Relaxed structures: Ru2Ir

Films of Ru2Ir with (001) faces were cut to different thicknesses. Each has the bulk's composition, and bare surfaces. Indices refer to the conventional cell of the ordered crystal (C2/m). On the hexagonal axes of the simpler crystal in which Ru and Ir aren't told apart, (001) is of the type {10-11}. The in-plane lattice was held at the bulk's, and all atoms relaxed.

Ru2Ir (C2/m), relaxed in PBE:
{"group": "C2/m", "cell": {"a": 9.867, "b": 2.734, "c": 6.411, "beta": 103.65}, "sites": [["Ir", "4i", 0.1384, 0, 0.529], ["Ru", "4i", 0.0283, 0.5, 0.8097], ["Ru", "4i", 0.1935, 0, 0.1354]]}

The (001) surface of Ru2Ir (C2/m), 6.2 Å film, relaxed in PBE:
6
Lattice="2.7339 0 0 -1.3669 4.9335 0 0 0 17.5421" pbc="T T F"
Ru 1.367 3.222 6.592
Ru 1.367 0.494 6.888
Ir 0 2.077 8.572
Ir 1.367 4.369 8.97
Ru 1.367 1.019 10.654
Ru 0 3.225 10.95

The (001) surface of Ru2Ir (C2/m), 12.5 Å film, relaxed in PBE:
12
Lattice="2.7339 0 0 -1.3669 4.9335 0 0 0 23.7727" pbc="T T F"
Ru 1.367 3.239 6.603
Ru 1.367 0.52 6.886
Ir 0 2.094 8.57
Ir 1.367 4.384 8.932
Ru 1.367 0.947 10.706
Ru 0 3.22 11.049
Ru 1.367 4.74 12.724
Ru 1.367 2.079 13.066
Ir 0 3.575 14.841
Ir 0 0.932 15.203
Ru 1.367 2.506 16.886
Ru 0 4.721 17.17

The (001) surface of Ru2Ir (C2/m), 18.7 Å film, relaxed in PBE:
18
Lattice="2.7339 0 0 -1.3669 4.9335 0 0 0 30.0032" pbc="T T F"
Ru 1.367 3.247 6.601
Ru 1.367 0.527 6.885
Ir 0 2.097 8.569
Ir 1.367 4.387 8.933
Ru 1.367 0.948 10.703
Ru 0 3.224 11.047
Ru 1.367 4.743 12.73
Ru 1.367 2.079 13.069
Ir 0 3.592 14.821
Ir 0 0.948 15.182
Ru 1.367 2.461 16.935
Ru 0 4.73 17.274
Ru 0 1.315 18.956
Ru 1.367 3.592 19.3
Ir 1.367 0.152 21.07
Ir 0 2.443 21.434
Ru 1.367 4.012 23.119
Ru 1.367 1.292 23.403
